Relaxed structures: LaYBi2

Films of LaYBi2 with (11-20) faces were cut to different thicknesses. Each has the bulk's composition, and bare surfaces. Indices refer to the conventional cell of the ordered crystal (R-3m). On the cubic axes of the simpler crystal in which Y and La aren't told apart, (11-20) is of the type {110}. The in-plane lattice was held at the bulk's, and all atoms relaxed.

LaYBi2 (R-3m), relaxed in r2SCAN+SOC (our DFT code):
{"group": "R-3m", "cell": {"a": 4.585, "c": 22.406}, "sites": [["Bi", "6c", 0, 0, 0.2457], ["La", "3a", 0, 0, 0], ["Y", "3b", 0, 0, 0.5]]}

LaYBi2 (R-3m), relaxed in LDA (CP2K):
{"group": "R-3m", "cell": {"a": 4.489, "c": 21.9}, "sites": [["Bi", "6c", 0, 0, 0.2451], ["La", "3a", 0, 0, 0], ["Y", "3b", 0, 0, 0.5]]}

The (11-20) surface of LaYBi2 (R-3m), 4.5 Å film, relaxed in r2SCAN (our DFT code):
8
Lattice="7.9384 0.0078 0 -2.668 7.4997 0 0 0 15.2667" pbc="T T F"
Bi 1.377 1.736 6.33
Bi 3.894 5.771 6.33
La -1.334 3.75 6.671
Y 3.969 0.004 7.044
Y 2.635 3.754 8.222
La 0 0 8.596
Bi 5.228 2.021 8.936
Bi 0.043 5.486 8.936

The (11-20) surface of LaYBi2 (R-3m), 4.5 Å film, relaxed in PBEsol (our DFT code):
8
Lattice="7.8139 0.0028 0 -2.6307 7.395 0 0 0 15.2667" pbc="T T F"
Bi 1.341 1.707 6.344
Bi 3.842 5.691 6.344
La -1.315 3.697 6.647
Y 3.907 0.001 7.028
Y 2.592 3.699 8.239
La 0 0 8.62
Bi 5.158 1.993 8.923
Bi 0.025 5.405 8.923

The (11-20) surface of LaYBi2 (R-3m), 4.5 Å film, relaxed in r2SCAN+SOC (our DFT code):
8
Lattice="7.9238 0.0089 0 -2.662 7.4829 0 0 0 15.2667" pbc="T T F"
Bi 1.377 1.734 6.326
Bi 3.885 5.758 6.326
La -1.331 3.741 6.673
Y 3.962 0.004 7.044
Y 2.631 3.746 8.223
La 0 0 8.594
Bi 5.216 2.017 8.941
Bi 0.046 5.475 8.941

The (11-20) surface of LaYBi2 (R-3m), 4.5 Å film, relaxed in LDA (CP2K):
8
Lattice="7.7448 0.0046 0 -2.6058 7.3249 0 0 0 15.2667" pbc="T T F"
Bi 1.348 1.702 6.371
Bi 3.791 5.628 6.371
La -1.303 3.662 6.654
Y 3.872 0.002 7.022
Y 2.569 3.665 8.244
La 0 0 8.612
Bi 5.093 1.965 8.896
Bi 0.046 5.364 8.896

The (11-20) surface of LaYBi2 (R-3m), 6.8 Å film, relaxed in r2SCAN (our DFT code):
12
Lattice="7.9384 0.0078 0 -2.668 7.4997 0 0 0 17.5333" pbc="T T F"
Bi 1.459 1.875 6.346
Bi 3.812 5.633 6.346
La -1.334 3.75 6.476
Y 3.969 0.004 6.792
La 0 0 8.767
Bi 5.278 1.969 8.767
Y 2.635 3.754 8.767
Bi -0.008 5.539 8.767
Y 3.969 0.004 10.741
La -1.334 3.75 11.057
Bi 1.459 1.875 11.187
Bi 3.812 5.633 11.187

The (11-20) surface of LaYBi2 (R-3m), 6.8 Å film, relaxed in PBEsol (our DFT code):
12
Lattice="7.8139 0.0028 0 -2.6307 7.395 0 0 0 17.5333" pbc="T T F"
Bi 1.431 1.86 6.371
Bi 3.752 5.538 6.371
La -1.315 3.697 6.488
Y 3.907 0.001 6.811
La 0 0 8.767
Bi 5.204 1.945 8.767
Y 2.592 3.699 8.767
Bi -0.02 5.453 8.767
Y 3.907 0.001 10.723
La -1.315 3.697 11.045
Bi 1.431 1.86 11.162
Bi 3.752 5.538 11.162

The (11-20) surface of LaYBi2 (R-3m), 6.8 Å film, relaxed in r2SCAN+SOC (our DFT code):
12
Lattice="7.9238 0.0089 0 -2.662 7.4829 0 0 0 17.5333" pbc="T T F"
Bi 1.454 1.871 6.356
Bi 3.808 5.621 6.356
La -1.331 3.741 6.488
Y 3.962 0.004 6.8
La 0 0 8.767
Bi 5.266 1.963 8.767
Y 2.631 3.746 8.767
Bi -0.004 5.529 8.767
Y 3.962 0.004 10.734
La -1.331 3.741 11.045
Bi 1.454 1.871 11.178
Bi 3.808 5.621 11.178

The (11-20) surface of LaYBi2 (R-3m), 6.8 Å film, relaxed in LDA (CP2K):
12
Lattice="7.7448 0.0046 0 -2.6058 7.3249 0 0 0 17.5333" pbc="T T F"
Bi 1.438 1.846 6.398
Bi 3.701 5.483 6.398
La -1.303 3.662 6.524
Y 3.872 0.002 6.825
La 0 0 8.767
Bi 5.135 1.91 8.767
Y 2.569 3.665 8.767
Bi 0.004 5.419 8.767
Y 3.872 0.002 10.708
La -1.303 3.662 11.009
Bi 1.438 1.846 11.135
Bi 3.701 5.483 11.135

The (11-20) surface of LaYBi2 (R-3m), 9.1 Å film, relaxed in r2SCAN (our DFT code):
16
Lattice="7.9384 0.0078 0 -2.668 7.4997 0 0 0 19.8" pbc="T T F"
Bi 1.461 1.873 6.315
Bi 3.81 5.635 6.315
La -1.334 3.75 6.595
Y 3.969 0.004 6.838
La 0 0 8.555
Y 2.635 3.754 8.57
Bi 5.239 1.918 8.819
Bi 0.031 5.59 8.819
Bi 1.365 1.84 10.981
Bi 3.905 5.668 10.981
Y 3.969 0.004 11.23
La -1.334 3.75 11.245
Y 2.635 3.754 12.962
La 0 0 13.205
Bi 5.144 1.885 13.485
Bi 0.127 5.623 13.485

The (11-20) surface of LaYBi2 (R-3m), 9.1 Å film, relaxed in PBEsol (our DFT code):
16
Lattice="7.8139 0.0028 0 -2.6307 7.395 0 0 0 19.8" pbc="T T F"
Bi 1.442 1.864 6.348
Bi 3.741 5.534 6.348
La -1.315 3.697 6.63
Y 3.907 0.001 6.867
La 0 0 8.58
Y 2.592 3.699 8.629
Bi 5.162 1.888 8.85
Bi 0.021 5.51 8.85
Bi 1.336 1.812 10.95
Bi 3.847 5.586 10.95
Y 3.907 0.001 11.171
La -1.315 3.697 11.22
Y 2.592 3.699 12.933
La 0 0 13.17
Bi 5.056 1.837 13.452
Bi 0.127 5.561 13.452

The (11-20) surface of LaYBi2 (R-3m), 9.1 Å film, relaxed in r2SCAN+SOC (our DFT code):
16
Lattice="7.9238 0.0089 0 -2.662 7.4829 0 0 0 19.8" pbc="T T F"
Bi 1.46 1.872 6.317
Bi 3.801 5.62 6.317
La -1.331 3.741 6.603
Y 3.962 0.004 6.842
La 0 0 8.561
Y 2.631 3.746 8.585
Bi 5.227 1.913 8.826
Bi 0.034 5.579 8.826
Bi 1.365 1.838 10.974
Bi 3.896 5.654 10.974
Y 3.962 0.004 11.215
La -1.331 3.741 11.239
Y 2.631 3.746 12.958
La 0 0 13.197
Bi 5.132 1.878 13.483
Bi 0.129 5.613 13.483

The (11-20) surface of LaYBi2 (R-3m), 9.1 Å film, relaxed in LDA (CP2K):
16
Lattice="7.7448 0.0046 0 -2.6058 7.3249 0 0 0 19.8" pbc="T T F"
Bi 1.448 1.848 6.386
Bi 3.691 5.481 6.386
La -1.303 3.662 6.668
Y 3.872 0.002 6.896
La 0 0 8.593
Y 2.569 3.665 8.639
Bi 5.1 1.863 8.855
Bi 0.039 5.466 8.855
Bi 1.342 1.804 10.945
Bi 3.797 5.526 10.945
Y 3.872 0.002 11.161
La -1.303 3.662 11.207
Y 2.569 3.665 12.904
La 0 0 13.132
Bi 4.994 1.819 13.414
Bi 0.145 5.511 13.414

The (11-20) surface of LaYBi2 (R-3m), 11.3 Å film, relaxed in r2SCAN (our DFT code):
20
Lattice="7.9384 0.0078 0 -2.668 7.4997 0 0 0 22.0667" pbc="T T F"
Bi 1.446 1.868 6.295
Bi 3.825 5.64 6.295
La -1.334 3.75 6.535
Y 3.969 0.004 6.75
Y 2.635 3.754 8.639
La 0 0 8.666
Bi 5.228 1.898 8.752
Bi 0.043 5.61 8.752
Y 3.969 0.004 11.033
Bi 1.414 1.914 11.033
La -1.334 3.75 11.033
Bi 3.857 5.593 11.033
Bi 5.228 1.898 13.315
Bi 0.043 5.61 13.315
La 0 0 13.4
Y 2.635 3.754 13.428
Y 3.969 0.004 15.316
La -1.334 3.75 15.532
Bi 1.446 1.868 15.772
Bi 3.825 5.64 15.772

The (11-20) surface of LaYBi2 (R-3m), 11.3 Å film, relaxed in PBEsol (our DFT code):
20
Lattice="7.8139 0.0028 0 -2.6307 7.395 0 0 0 22.0667" pbc="T T F"
Bi 1.426 1.861 6.335
Bi 3.757 5.537 6.335
La -1.315 3.697 6.597
Y 3.907 0.001 6.791
La 0 0 8.711
Y 2.592 3.699 8.703
Bi 5.145 1.863 8.791
Bi 0.038 5.534 8.791
Y 3.907 0.001 11.033
Bi 1.383 1.881 11.033
La -1.315 3.697 11.033
Bi 3.8 5.516 11.033
Bi 5.145 1.863 13.276
Bi 0.038 5.534 13.276
La 0 0 13.355
Y 2.592 3.699 13.364
Y 3.907 0.001 15.276
La -1.315 3.697 15.47
Bi 1.426 1.861 15.732
Bi 3.757 5.537 15.732

The (11-20) surface of LaYBi2 (R-3m), 11.3 Å film, relaxed in r2SCAN+SOC (our DFT code):
20
Lattice="7.9238 0.0089 0 -2.662 7.4829 0 0 0 22.0667" pbc="T T F"
Bi 1.445 1.868 6.305
Bi 3.817 5.624 6.305
La -1.331 3.741 6.559
Y 3.962 0.004 6.765
La 0 0 8.68
Y 2.631 3.746 8.659
Bi 5.215 1.891 8.763
Bi 0.047 5.6 8.763
Y 3.962 0.004 11.033
Bi 1.412 1.909 11.033
La -1.331 3.741 11.033
Bi 3.85 5.583 11.033
Bi 5.215 1.891 13.304
Bi 0.047 5.6 13.304
La 0 0 13.386
Y 2.631 3.746 13.407
Y 3.962 0.004 15.302
La -1.331 3.741 15.508
Bi 1.445 1.868 15.762
Bi 3.817 5.624 15.762

The (11-20) surface of LaYBi2 (R-3m), 11.3 Å film, relaxed in LDA (CP2K):
20
Lattice="7.7448 0.0046 0 -2.6058 7.3249 0 0 0 22.0667" pbc="T T F"
Bi 1.432 1.85 6.381
Bi 3.707 5.479 6.381
La -1.303 3.662 6.649
Y 3.872 0.002 6.833
La 0 0 8.736
Y 2.569 3.665 8.728
Bi 5.083 1.838 8.81
Bi 0.056 5.492 8.81
Y 3.872 0.002 11.033
Bi 1.387 1.867 11.033
La -1.303 3.662 11.033
Bi 3.752 5.462 11.033
La 0 0 13.33
Bi 5.083 1.838 13.257
Y 2.569 3.665 13.338
Bi 0.056 5.492 13.257
Y 3.872 0.002 15.234
La -1.303 3.662 15.417
Bi 1.432 1.85 15.686
Bi 3.707 5.479 15.686
